Crystal record: WNi2Al (Fm-3m)

WNi2Al was modelled from WRu2Al (Fm-3m; itself made from NbRu2Al by substitution) by replacing Ru by Ni.

Method
The geometry is from PBEsol (GPAW, 650 eV cutoff) under symmetry constraints. Values from the machine-learned potential MACE-MPA-0 and PBE (VASP) follow a separate relaxation.

Computing times, on virtual CPUs of a shared server
Method | k-points | One run
PBEsol (GPAW) | 11×11×11 | 82 s on 2 CPUs
PBE (VASP) | 11×11×11 | not given
MACE-MPA-0 | n/a | under 1 s on 1 CPU
One run is the wall time to compute the 4-atom cell from scratch, at fixed geometry with those k-points, plus any analysis of its bands, orbitals and charges, which differs between methods.

The density of states is a broadened average over interpolated bands, and can be 20% or more from the value at the Fermi level itself. The properties listed below are for a state with no moment on Ni. The Fermi velocity is from interpolated bands, which at times puts it 10 to 20% too low.

Properties
Formation energy (eV/atom): PBEsol gives −0.163, MACE-MPA-0 gives −0.115, PBE gives −0.153
Volume per atom (Å³): PBEsol gives 12.54, MACE-MPA-0 gives 12.87, PBE gives 12.86
Bulk modulus (GPa): MACE-MPA-0 gives 198
Density of states at E_F (states/eV per atom): PBEsol gives 0.65, PBE gives 0.68
Mean Fermi velocity (10⁵ m/s): PBEsol gives 3.9, PBE gives 3.8

It has no band gap in PBEsol, and the states at the Fermi level are mainly Ni d and W d.

Stability
At 0 K, MACE-MPA-0 finds it unstable, with imaginary vibration in a supercell of 32 atoms (down to 77i cm⁻¹).

Structure
The crystal is cubic (Fm-3m). Its primitive cell in POSCAR format:
WNi2Al
1.0
0 2.9269 2.9269
2.9269 0 2.9269
2.9269 2.9269 0
Al Ni W
1 2 1
Direct
0 0 0
0.25 0.25 0.25
0.75 0.75 0.75
0.5 0.5 0.5